Relaxed structures: ZrPtPd2

In ZrPtPd2, every Pd atom was replaced by Cu, Zn or Ag. Each began in the structure of ZrPtPd2, and the atoms and the lattice relaxed within its symmetry.

ZrPtPd2 (Cmcm), relaxed in PBEsol (our DFT code):
{"group": "Cmcm", "cell": {"a": 5.604, "b": 9.756, "c": 4.613}, "sites": [["Pd", "8g", 0.2469, 0.4197, 0.75], ["Pt", "4c", 0, 0.3346, 0.25], ["Zr", "4c", 0, 0.1692, 0.75]]}

ZrPtPd2 (Cmcm), relaxed in SOGGA (VASP):
{"group": "Cmcm", "cell": {"a": 5.587, "b": 9.722, "c": 4.594}, "sites": [["Pd", "8g", 0.2465, 0.4196, 0.75], ["Pt", "4c", 0, 0.335, 0.25], ["Zr", "4c", 0, 0.1691, 0.75]]}

ZrPtCu2 (Cmcm), relaxed in SOGGA (VASP):
{"group": "Cmcm", "cell": {"a": 5.32, "b": 10.636, "c": 4.231}, "sites": [["Cu", "8g", 0.2343, 0.063, 0.25], ["Pt", "4c", 0, 0.3621, 0.25], ["Zr", "4c", 0, 0.2031, 0.75]]}

ZrPtZn2 (Cmcm), relaxed in SOGGA (VASP):
{"group": "Cmcm", "cell": {"a": 5.591, "b": 10.813, "c": 4.224}, "sites": [["Pt", "4c", 0, 0.3592, 0.25], ["Zn", "8g", 0.2368, 0.0634, 0.25], ["Zr", "4c", 0, 0.2049, 0.75]]}

ZrPtAg2 (Cmcm), unstable to distortion according to a learned potential, relaxed in SOGGA (VASP):
{"group": "Cmcm", "cell": {"a": 5.407, "b": 10.915, "c": 4.658}, "sites": [["Ag", "8g", 0.2489, 0.0659, 0.25], ["Pt", "4c", 0, 0.3316, 0.25], ["Zr", "4c", 0, 0.1946, 0.75]]}

ZrPtAg2 (Cmcm), held on the lattice of ZrPtPd2, relaxed in PBEsol (our DFT code):
{"group": "Cmcm", "cell": {"a": 5.604, "b": 9.756, "c": 4.613}, "sites": [["Ag", "8g", 0.2489, 0.0735, 0.25], ["Pt", "4c", 0, 0.326, 0.25], ["Zr", "4c", 0, 0.1812, 0.75]]}

ZrPtAg2 (Cmcm), held on the lattice of ZrPtPd2, relaxed in SOGGA (VASP):
{"group": "Cmcm", "cell": {"a": 5.587, "b": 9.722, "c": 4.594}, "sites": [["Ag", "8g", 0.2491, 0.0739, 0.25], ["Pt", "4c", 0, 0.3266, 0.25], ["Zr", "4c", 0, 0.1807, 0.75]]}
